Relaxed structures: PdCu2

A uniaxial stress strained PdCu2 along [100]. Positive strain is tensile. Indices refer to the conventional cell of the ordered crystal (C2/m). On the cubic axes of the simpler crystal in which Cu and Pd aren't told apart, [100] is of the type <210>. The atoms and the rest of the lattice relaxed, so that the only stress is the imposed one.

PdCu2 (C2/m), relaxed in r2SCAN (our DFT code):
{"group": "C2/m", "cell": {"a": 8.022, "b": 3.79, "c": 5.193, "beta": 105.15}, "sites": [["Cu", "2a", 0, 0, 0], ["Cu", "2c", 0, 0, 0.5], ["Cu", "4i", 0.17, 0.5, 0.3363], ["Pd", "4i", 0.1603, 0.5, 0.8235]]}

PdCu2 (C2/m), relaxed in PBEsol (our DFT code):
{"group": "C2/m", "cell": {"a": 8.006, "b": 3.762, "c": 5.166, "beta": 105.52}, "sites": [["Cu", "2a", 0, 0, 0], ["Cu", "2c", 0, 0, 0.5], ["Cu", "4i", 0.1698, 0.5, 0.3362], ["Pd", "4i", 0.1607, 0.5, 0.8243]]}

PdCu2 (C2/m), relaxed in SOGGA (VASP):
{"group": "C2/m", "cell": {"a": 7.983, "b": 3.749, "c": 5.148, "beta": 105.55}, "sites": [["Cu", "2a", 0, 0, 0], ["Cu", "2c", 0, 0, 0.5], ["Cu", "4i", 0.1697, 0.5, 0.3362], ["Pd", "4i", 0.1609, 0.5, 0.8247]]}

PdCu2 (C2/m), relaxed in r2SCAN+D3(BJ)-ATM (our DFT code):
{"group": "C2/m", "cell": {"a": 8.002, "b": 3.778, "c": 5.178, "beta": 105.19}, "sites": [["Cu", "2a", 0, 0, 0], ["Cu", "2c", 0, 0, 0.5], ["Cu", "4i", 0.17, 0.5, 0.3364], ["Pd", "4i", 0.1603, 0.5, 0.8236]]}

PdCu2 (C2/m), relaxed in HSE06 (our DFT code):
{"group": "C2/m", "cell": {"a": 8.033, "b": 3.836, "c": 5.243, "beta": 103.97}, "sites": [["Cu", "2a", 0, 0, 0], ["Cu", "2c", 0, 0, 0.5], ["Cu", "4i", 0.1693, 0.5, 0.3346], ["Pd", "4i", 0.1609, 0.5, 0.8235]]}

PdCu2 (C2/m), -1.2% uniaxial strain along [100], relaxed in r2SCAN (our DFT code):
{"group": "C2/m", "cell": {"a": 7.929, "b": 3.818, "c": 5.183, "beta": 104.15}, "sites": [["Cu", "2a", 0, 0, 0], ["Cu", "2c", 0, 0, 0.5], ["Cu", "4i", 0.1703, 0.5, 0.337], ["Pd", "4i", 0.1606, 0.5, 0.8244]]}

PdCu2 (C2/m), -1.2% uniaxial strain along [100], relaxed in PBEsol (our DFT code):
{"group": "C2/m", "cell": {"a": 7.909, "b": 3.791, "c": 5.156, "beta": 104.48}, "sites": [["Cu", "2a", 0, 0, 0], ["Cu", "2c", 0, 0, 0.5], ["Cu", "4i", 0.1701, 0.5, 0.3371], ["Pd", "4i", 0.1609, 0.5, 0.8252]]}

PdCu2 (C2/m), -1.2% uniaxial strain along [100], relaxed in r2SCAN+D3(BJ)-ATM (our DFT code):
{"group": "C2/m", "cell": {"a": 7.907, "b": 3.807, "c": 5.169, "beta": 104.16}, "sites": [["Cu", "2a", 0, 0, 0], ["Cu", "2c", 0, 0, 0.5], ["Cu", "4i", 0.1703, 0.5, 0.3371], ["Pd", "4i", 0.1606, 0.5, 0.8245]]}

PdCu2 (C2/m), -1.2% uniaxial strain along [100], relaxed in HSE06 (our DFT code):
{"group": "C2/m", "cell": {"a": 7.937, "b": 3.865, "c": 5.233, "beta": 102.89}, "sites": [["Cu", "2a", 0, 0, 0], ["Cu", "2c", 0, 0, 0.5], ["Cu", "4i", 0.1694, 0.5, 0.3352], ["Pd", "4i", 0.1613, 0.5, 0.8242]]}

PdCu2 (C2/m), +1.2% uniaxial strain along [100], relaxed in r2SCAN (our DFT code):
{"group": "C2/m", "cell": {"a": 8.122, "b": 3.76, "c": 5.203, "beta": 106.07}, "sites": [["Cu", "2a", 0, 0, 0], ["Cu", "2c", 0, 0, 0.5], ["Cu", "4i", 0.1696, 0.5, 0.3356], ["Pd", "4i", 0.16, 0.5, 0.8228]]}

PdCu2 (C2/m), +1.2% uniaxial strain along [100], relaxed in PBEsol (our DFT code):
{"group": "C2/m", "cell": {"a": 8.102, "b": 3.736, "c": 5.174, "beta": 106.29}, "sites": [["Cu", "2a", 0, 0, 0], ["Cu", "2c", 0, 0, 0.5], ["Cu", "4i", 0.1694, 0.5, 0.3355], ["Pd", "4i", 0.1605, 0.5, 0.8236]]}

PdCu2 (C2/m), +1.2% uniaxial strain along [100], relaxed in r2SCAN+D3(BJ)-ATM (our DFT code):
{"group": "C2/m", "cell": {"a": 8.099, "b": 3.75, "c": 5.189, "beta": 106.08}, "sites": [["Cu", "2a", 0, 0, 0], ["Cu", "2c", 0, 0, 0.5], ["Cu", "4i", 0.1696, 0.5, 0.3357], ["Pd", "4i", 0.1601, 0.5, 0.8229]]}

PdCu2 (C2/m), +1.2% uniaxial strain along [100], relaxed in HSE06 (our DFT code):
{"group": "C2/m", "cell": {"a": 8.128, "b": 3.809, "c": 5.249, "beta": 104.79}, "sites": [["Cu", "2a", 0, 0, 0], ["Cu", "2c", 0, 0, 0.5], ["Cu", "4i", 0.169, 0.5, 0.334], ["Pd", "4i", 0.1606, 0.5, 0.8229]]}

PdCu2 (C2/m), +2.4% uniaxial strain along [100], relaxed in r2SCAN (our DFT code):
{"group": "C2/m", "cell": {"a": 8.218, "b": 3.732, "c": 5.212, "beta": 106.7}, "sites": [["Cu", "2a", 0, 0, 0], ["Cu", "2c", 0, 0, 0.5], ["Cu", "4i", 0.169, 0.5, 0.3349], ["Pd", "4i", 0.1598, 0.5, 0.8222]]}

PdCu2 (C2/m), +2.4% uniaxial strain along [100], relaxed in PBEsol (our DFT code):
{"group": "C2/m", "cell": {"a": 8.199, "b": 3.708, "c": 5.181, "beta": 106.92}, "sites": [["Cu", "2a", 0, 0, 0], ["Cu", "2c", 0, 0, 0.5], ["Cu", "4i", 0.1688, 0.5, 0.3348], ["Pd", "4i", 0.1603, 0.5, 0.823]]}

PdCu2 (C2/m), +2.4% uniaxial strain along [100], relaxed in SOGGA (VASP):
{"group": "C2/m", "cell": {"a": 8.175, "b": 3.695, "c": 5.166, "beta": 106.95}, "sites": [["Cu", "2a", 0, 0, 0], ["Cu", "2c", 0, 0, 0.5], ["Cu", "4i", 0.1687, 0.5, 0.3347], ["Pd", "4i", 0.1605, 0.5, 0.8234]]}

PdCu2 (C2/m), +2.4% uniaxial strain along [100], relaxed in r2SCAN+D3(BJ)-ATM (our DFT code):
{"group": "C2/m", "cell": {"a": 8.196, "b": 3.721, "c": 5.198, "beta": 106.71}, "sites": [["Cu", "2a", 0, 0, 0], ["Cu", "2c", 0, 0, 0.5], ["Cu", "4i", 0.169, 0.5, 0.335], ["Pd", "4i", 0.1599, 0.5, 0.8223]]}

PdCu2 (C2/m), +2.4% uniaxial strain along [100], relaxed in HSE06 (our DFT code):
{"group": "C2/m", "cell": {"a": 8.224, "b": 3.783, "c": 5.256, "beta": 105.54}, "sites": [["Cu", "2a", 0, 0, 0], ["Cu", "2c", 0, 0, 0.5], ["Cu", "4i", 0.1686, 0.5, 0.3334], ["Pd", "4i", 0.1603, 0.5, 0.8223]]}

PdCu2 (C2/m), +2.4% uniaxial strain along [100], other dimensions held, relaxed in r2SCAN (our DFT code):
{"group": "C2/m", "cell": {"a": 8.218, "b": 3.788, "c": 5.203, "beta": 105.56}, "sites": [["Cu", "2a", 0, 0, 0], ["Cu", "2c", 0, 0, 0.5], ["Cu", "4i", 0.169, 0.5, 0.3347], ["Pd", "4i", 0.16, 0.5, 0.8227]]}

PdCu2 (C2/m), +2.4% uniaxial strain along [100], other dimensions held, relaxed in PBEsol (our DFT code):
{"group": "C2/m", "cell": {"a": 8.198, "b": 3.762, "c": 5.175, "beta": 105.87}, "sites": [["Cu", "2a", 0, 0, 0], ["Cu", "2c", 0, 0, 0.5], ["Cu", "4i", 0.1688, 0.5, 0.3347], ["Pd", "4i", 0.1605, 0.5, 0.8236]]}

PdCu2 (C2/m), +2.4% uniaxial strain along [100], other dimensions held, relaxed in r2SCAN+D3(BJ)-ATM (our DFT code):
{"group": "C2/m", "cell": {"a": 8.195, "b": 3.778, "c": 5.188, "beta": 105.56}, "sites": [["Cu", "2a", 0, 0, 0], ["Cu", "2c", 0, 0, 0.5], ["Cu", "4i", 0.169, 0.5, 0.3348], ["Pd", "4i", 0.1601, 0.5, 0.8228]]}

PdCu2 (C2/m), +2.4% uniaxial strain along [100], other dimensions held, relaxed in HSE06 (our DFT code):
{"group": "C2/m", "cell": {"a": 8.226, "b": 3.836, "c": 5.251, "beta": 104.32}, "sites": [["Cu", "2a", 0, 0, 0], ["Cu", "2c", 0, 0, 0.5], ["Cu", "4i", 0.1683, 0.5, 0.3329], ["Pd", "4i", 0.1606, 0.5, 0.8227]]}
